Computed properties of Ga5N2PAs2 (R3m)

Ga5N2PAs2 was modelled from Al5N2PAs2 (R3m; itself made from AlAs by substitution) by replacing Al by Ga.

The geometry is from r2SCAN (our DFT code, 500 eV cutoff) under symmetry constraints. Values from the hybrid HSE06 (our DFT code), PBEsol (our DFT code) and the machine-learned potential PET-OMAD-S follow a separate relaxation.

Computing times, on virtual CPUs of a shared AMD EPYC server
Method | k-points | One run
r2SCAN (our DFT code) | 10×10×10 | 2.3 min on 2 CPUs
r2SCAN (VASP) | 10×10×10 | not given
PBEsol (our DFT code) | 10×10×10 | 2.6 min on 1 CPU
HSE06 (our DFT code) | 10×10×10 | 2 min on 16 CPUs
HSEsol (our DFT code) | 10×10×10 | 2 min on 16 CPUs
PET-OMAD-S | n/a | under 1 s on 1 CPU
One run is the wall time to compute the 10-atom cell from scratch, at fixed geometry with those k-points, plus any analysis of its bands, orbitals and charges, which differs between methods.

The formation energy's elemental references include orthorhombic P. HSE06 tends to make a metal's bands too wide and its moments too large, so a GGA is often nearer to measurement. The density of states is a broadened average over interpolated bands, and can be 20% or more from the value at the Fermi level itself.

The crystal is trigonal (R3m). Its primitive cell in POSCAR format:
Ga5N2PAs2
1.0
-1.8306 3.1706 0
1.8306 3.1706 0
1.8306 -1.0569 -15.0301
N Ga P As
2 5 1 2
Direct
0.4871 0.7565 0.7306
0.7111 0.1444 0.5667
0.996 0.002 0.994
0.1769 0.4115 0.7654
0.4014 0.7993 0.6021
0.6251 0.1874 0.4377
0.8052 0.5974 0.2077
0.0996 0.9502 0.1494
0.2852 0.3574 0.9277
0.9125 0.5438 0.3687

Property | Method and value
Formation energy (eV/atom) | r2SCAN gives −0.229, HSE06 gives −0.177, PBEsol gives −0.149, PET-OMAD-S gives −0.168
Volume per atom (Å³) | r2SCAN gives 17.45, HSE06 gives 17.50, PBEsol gives 17.36, PET-OMAD-S gives 17.32
Bulk modulus (GPa) | PET-OMAD-S gives 91
Density of states at E_F (states/eV per atom) | r2SCAN gives 0.07, HSE06 gives 0.05, PBEsol gives 0.08

It has no band gap in r2SCAN. It has none in HSE06 or HSEsol either.

At 0 K, PET-OMAD-S finds no imaginary vibration in a supercell of 40 atoms.